Relaxed structures: Bi2SbGaTe6

In a sheet of Bi2SbGaTe6, one Te atom in 12 (site 5 of 6) was replaced by P, S or As. All runs used one cell of 20 atoms, in which the atoms and the in-plane lattice relaxed.

A sheet of Bi2SbGaTe6, relaxed in r2SCAN (our DFT code):
20
Lattice="0 -8.4766 0 7.4829 4.2383 0 0 0 20.665" pbc="T T F"
Te 6.162 -2.119 6.552
Te 6.162 2.119 6.552
Te 2.355 -4.238 6.698
Te 2.355 0 6.698
Bi 4.935 -4.238 8.286
Bi 4.935 0 8.286
Bi 1.192 -6.357 8.518
Bi 1.192 -2.119 8.518
Te 3.66 -6.357 10.401
Te 3.66 -2.119 10.401
Te 7.29 -4.238 10.69
Te 7.29 0 10.69
Sb 2.54 -4.238 12.365
Sb 2.54 0 12.365
Ga 6.546 -2.119 12.698
Ga 6.546 2.119 12.698
Te 5.157 -4.238 13.861
Te 5.157 0 13.861
Te 1.32 -6.357 14.137
Te 1.32 -2.119 14.137

A sheet of Bi2SbGaTe6, relaxed in PBEsol (our DFT code):
20
Lattice="0 -8.4011 0 7.3235 4.2005 0 0 0 20.665" pbc="T T F"
Te 6.086 -2.1 6.597
Te 6.086 2.1 6.597
Te 2.312 -4.201 6.713
Te 2.312 0 6.713
Bi 4.841 -4.201 8.337
Bi 4.841 0 8.337
Bi 1.178 -6.301 8.555
Bi 1.178 -2.1 8.555
Te 3.682 -2.1 10.459
Te 3.682 2.1 10.459
Te 7.151 -4.201 10.655
Te 7.151 0 10.655
Sb 2.465 -4.201 12.356
Sb 2.465 0 12.356
Ga 6.3 -2.1 12.594
Ga 6.3 2.1 12.594
Te 5.029 -4.201 13.861
Te 5.029 0 13.861
Te 1.235 -6.301 14.076
Te 1.235 -2.1 14.076

A sheet of Bi2SbGaTe6, relaxed in optPBE-vdW (VASP):
20
Lattice="0 -8.5847 0 7.531 4.2923 0 0 0 20.665" pbc="T T F"
Te 6.214 -2.146 6.487
Te 6.214 2.146 6.487
Te 2.353 -4.292 6.645
Te 2.353 0 6.645
Bi 4.964 -4.292 8.233
Bi 4.964 0 8.233
Bi 1.194 -6.439 8.511
Bi 1.194 -2.146 8.511
Te 3.709 -6.439 10.395
Te 3.709 -2.146 10.395
Te 7.331 -4.292 10.679
Te 7.331 0 10.679
Sb 2.55 -4.292 12.365
Sb 2.55 0 12.365
Ga 6.575 -2.146 12.758
Ga 6.575 2.146 12.758
Te 5.173 -4.292 13.939
Te 5.173 0 13.939
Te 1.357 -6.439 14.191
Te 1.357 -2.146 14.191

P substituting for Te (site 5 of 6) in a sheet of Bi2SbGaTe6, 1 in 12, relaxed in r2SCAN (our DFT code):
20
Lattice="0 -8.2301 0 7.4689 4.115 0 0 0 20.665" pbc="T T F"
Te 2.543 -4.115 6.4
Te 6.269 -2.014 6.373
Te 6.269 2.014 6.373
P 2.413 0 6.814
Bi 4.995 -4.115 7.994
Bi 4.804 0 8.047
Bi 1.353 -6.272 8.321
Bi 1.353 -1.958 8.321
Te 3.704 -6.126 10.419
Te 7.457 -4.115 10.433
Te 3.704 -2.104 10.419
Te 7 0 11.142
Sb 2.359 0 12.177
Sb 2.39 -4.115 12.315
Ga 6.404 -1.758 13.161
Ga 6.404 1.758 13.161
Te 5.173 -4.115 13.71
Te 1.348 -6.202 14.206
Te 1.348 -2.028 14.206
Te 4.87 0 14.417

P substituting for Te (site 5 of 6) in a sheet of Bi2SbGaTe6, 1 in 12, relaxed in PBEsol (our DFT code):
20
Lattice="0 -8.1501 0 7.3154 4.0751 0 0 0 20.665" pbc="T T F"
Te 2.443 -4.075 6.518
Te 6.158 -2.015 6.464
Te 6.158 2.015 6.464
P 2.306 0 6.859
Bi 4.683 0 8.108
Bi 4.898 -4.075 8.159
Bi 1.29 -6.21 8.411
Bi 1.29 -1.94 8.411
Te 7.23 -4.075 10.512
Te 3.707 -2.054 10.458
Te 3.707 2.054 10.458
Te 6.9 0 10.958
Sb 2.375 -4.075 12.269
Sb 2.375 0 12.263
Ga 6.27 -1.803 12.913
Ga 6.27 1.803 12.913
Te 5.049 -4.075 13.713
Te 1.294 -6.117 14.164
Te 1.294 -2.033 14.164
Te 4.772 0 14.227

P substituting for Te (site 5 of 6) in a sheet of Bi2SbGaTe6, 1 in 12, relaxed in optPBE-vdW (VASP):
20
Lattice="0 -8.3452 0 7.4933 4.1726 0 0 0 20.665" pbc="T T F"
Te 6.289 -2.051 6.33
Te 6.289 2.051 6.33
Te 2.515 -4.173 6.373
P 2.399 0 6.761
Bi 5.004 -4.173 7.997
Bi 4.815 0 8.02
Bi 1.341 -6.369 8.313
Bi 1.341 -1.976 8.313
Te 3.748 -6.221 10.411
Te 7.451 -4.173 10.448
Te 3.748 -2.124 10.411
Te 7.014 0 11.091
Sb 2.394 0 12.229
Sb 2.414 -4.173 12.318
Ga 6.432 -1.789 13.155
Ga 6.432 1.789 13.155
Te 5.179 -4.173 13.772
Te 1.375 -6.278 14.265
Te 1.375 -2.067 14.265
Te 4.872 0 14.449

S substituting for Te (site 5 of 6) in a sheet of Bi2SbGaTe6, 1 in 12, relaxed in r2SCAN (our DFT code):
20
Lattice="0 -8.3848 0 7.481 4.1924 0 0 0 20.665" pbc="T T F"
Te 6.191 -2.105 6.425
Te 6.191 2.105 6.425
Te 2.416 -4.192 6.617
S 2.491 0 6.925
Bi 4.84 0 8.093
Bi 4.985 -4.192 8.159
Bi 1.279 -6.305 8.424
Bi 1.279 -2.08 8.424
Te 3.673 -6.303 10.345
Te 3.673 -2.082 10.345
Te 7.473 0 10.354
Te 7.093 -4.192 10.994
Sb 2.364 -4.192 12.194
Sb 2.501 0 12.321
Ga 6.471 -2.388 13.058
Ga 6.471 2.388 13.058
Te 5.252 0 13.657
Te 1.36 -6.276 14.166
Te 1.36 -2.109 14.166
Te 4.928 -4.192 14.256

S substituting for Te (site 5 of 6) in a sheet of Bi2SbGaTe6, 1 in 12, relaxed in PBEsol (our DFT code):
20
Lattice="0 -8.3561 0 7.264 4.1781 0 0 0 20.665" pbc="T T F"
Te 6.028 -2.077 6.554
Te 6.028 2.077 6.554
Te 2.286 -4.178 6.67
S 2.293 0 7.114
Bi 4.804 -4.178 8.277
Bi 4.744 0 8.315
Bi 1.193 -6.305 8.523
Bi 1.193 -2.051 8.523
Te 3.661 -2.101 10.454
Te 3.661 2.101 10.454
Te 7.092 0 10.584
Te 7.082 -4.178 10.656
Sb 2.456 0 12.347
Sb 2.435 -4.178 12.356
Ga 6.253 -2.108 12.574
Ga 6.253 2.108 12.574
Te 5.013 0 13.84
Te 4.975 -4.178 13.873
Te 1.227 -6.272 14.083
Te 1.227 -2.084 14.083

S substituting for Te (site 5 of 6) in a sheet of Bi2SbGaTe6, 1 in 12, relaxed in optPBE-vdW (VASP):
20
Lattice="0 -8.486 0 7.5054 4.243 0 0 0 20.665" pbc="T T F"
Te 6.216 -2.129 6.37
Te 6.216 2.129 6.37
Te 2.397 -4.243 6.567
S 2.451 0 6.896
Bi 4.992 -4.243 8.126
Bi 4.847 0 8.06
Bi 1.257 -6.375 8.421
Bi 1.257 -2.111 8.421
Te 3.711 -6.374 10.348
Te 3.711 -2.112 10.348
Te 7.451 0 10.375
Te 7.13 -4.243 10.95
Sb 2.393 -4.243 12.221
Sb 2.528 0 12.33
Ga 6.505 -2.401 13.062
Ga 6.505 2.401 13.062
Te 5.263 0 13.744
Te 1.398 -6.359 14.226
Te 1.398 -2.127 14.226
Te 4.935 -4.243 14.285

As substituting for Te (site 5 of 6) in a sheet of Bi2SbGaTe6, 1 in 12, relaxed in r2SCAN (our DFT code):
20
Lattice="0 -8.2443 0 7.4872 4.1221 0 0 0 20.665" pbc="T T F"
Te 2.548 -4.122 6.41
Te 6.29 -2.022 6.385
Te 6.29 2.022 6.385
As 2.405 0 6.718
Bi 5.002 -4.122 8.009
Bi 4.845 0 8.051
Bi 1.337 -6.253 8.34
Bi 1.337 -1.992 8.34
Te 3.708 -6.138 10.413
Te 7.481 -4.122 10.428
Te 3.708 -2.106 10.413
Te 7.02 0 11.153
Sb 2.362 0 12.174
Sb 2.4 -4.122 12.312
Ga 6.422 -1.76 13.171
Ga 6.422 1.76 13.171
Te 5.187 -4.122 13.708
Te 1.354 -6.214 14.202
Te 1.354 -2.03 14.202
Te 4.887 0 14.421

As substituting for Te (site 5 of 6) in a sheet of Bi2SbGaTe6, 1 in 12, relaxed in PBEsol (our DFT code):
20
Lattice="0 -8.1608 0 7.3383 4.0804 0 0 0 20.665" pbc="T T F"
Te 2.45 -4.08 6.527
Te 6.188 -2.018 6.475
Te 6.188 2.018 6.475
As 2.297 0 6.761
Bi 4.722 0 8.108
Bi 4.912 -4.08 8.163
Bi 1.28 -6.191 8.433
Bi 1.28 -1.97 8.433
Te 7.258 -4.08 10.504
Te 3.715 -2.056 10.451
Te 3.715 2.056 10.451
Te 6.919 0 10.975
Sb 2.384 -4.08 12.265
Sb 2.38 0 12.254
Ga 6.291 -1.801 12.935
Ga 6.291 1.801 12.935
Te 5.065 -4.08 13.709
Te 1.304 -6.127 14.16
Te 1.304 -2.034 14.16
Te 4.781 0 14.233

As substituting for Te (site 5 of 6) in a sheet of Bi2SbGaTe6, 1 in 12, relaxed in optPBE-vdW (VASP):
20
Lattice="0 -8.3594 0 7.5165 4.1797 0 0 0 20.665" pbc="T T F"
Te 6.316 -2.058 6.346
Te 6.316 2.058 6.346
Te 2.523 -4.18 6.386
As 2.389 0 6.659
Bi 5.015 -4.18 8.015
Bi 4.858 0 8.024
Bi 1.324 -6.347 8.337
Bi 1.324 -2.012 8.337
Te 3.755 -6.234 10.408
Te 7.48 -4.18 10.444
Te 3.755 -2.126 10.408
Te 7.042 0 11.099
Sb 2.401 0 12.228
Sb 2.428 -4.18 12.314
Ga 6.454 -1.793 13.16
Ga 6.454 1.793 13.16
Te 5.198 -4.18 13.77
Te 1.38 -6.29 14.26
Te 1.38 -2.07 14.26
Te 4.89 0 14.445
